Crystal record: ScCu2Au2Sn (Imm2)

This crystal was modelled from ScCu4Sn (F-43m) by replacing 50% of the Cu by Au in an ordered pattern.

The geometry is from r2SCAN (500 eV cutoff) under symmetry constraints. Values from the hybrid HSE06, PBEsol and the machine-learned potential PET-MAD-S 1.6 follow a separate relaxation.

Computing times, on virtual CPUs of a shared AMD EPYC server
Method | k-points | One run
r2SCAN | 10×10×10 | 2.8 min on 1 CPU
PBEsol | 10×10×10 | 94 s on 1 CPU
r2SCAN+SOC | 10×10×10 | 3 min on 2 CPUs
HSE06 | 8×8×8 | 66 s on 8 CPUs
PET-MAD-S 1.6 | n/a | under 1 s on 1 CPU
One run is the wall time to compute the 6-atom cell from scratch, at fixed geometry with those k-points, plus any analysis of its bands, orbitals and charges, which differs between methods.

A machine-learned potential finds that this structure, once disturbed, distorts and gains at least 25 meV per atom. HSE06 tends to make a metal's bands too wide and its moments too large, so a GGA is often nearer to measurement. The density of states is a broadened average over interpolated bands, and can be 20% or more from the value at the Fermi level itself.

data_ScCu2Au2Sn
_symmetry_space_group_name_H-M 'Imm2'
_symmetry_Int_Tables_number 44
_cell_length_a 5.155
_cell_length_b 5.703
_cell_length_c 7.003
_cell_angle_alpha 90
_cell_angle_beta 90
_cell_angle_gamma 90
loop_
_atom_site_label
_atom_site_fract_x
_atom_site_fract_y
_atom_site_fract_z
Sc1 0 0 0.9951
Au1 0 0.2541 0.3737
Cu1 0.2526 0 0.6205
Sn1 0.5 0 0.2667

Method | Formation energy (eV/atom) | Volume per atom (Å³) | Density of states within 0.4 eV of E_F (states/eV per atom)
r2SCAN | −0.274 | 17.16 | 0.50
HSE06 | −0.302 | 17.38 | 0.42
PBEsol | −0.308 | 16.81 | 0.53
PET-MAD-S 1.6 | −0.307 | 17.11 | n/a

It has no band gap in r2SCAN. It has none in HSE06 either.

At 0 K, r2SCAN finds it unstable, with imaginary vibration at the zone centre (down to 43i cm⁻¹).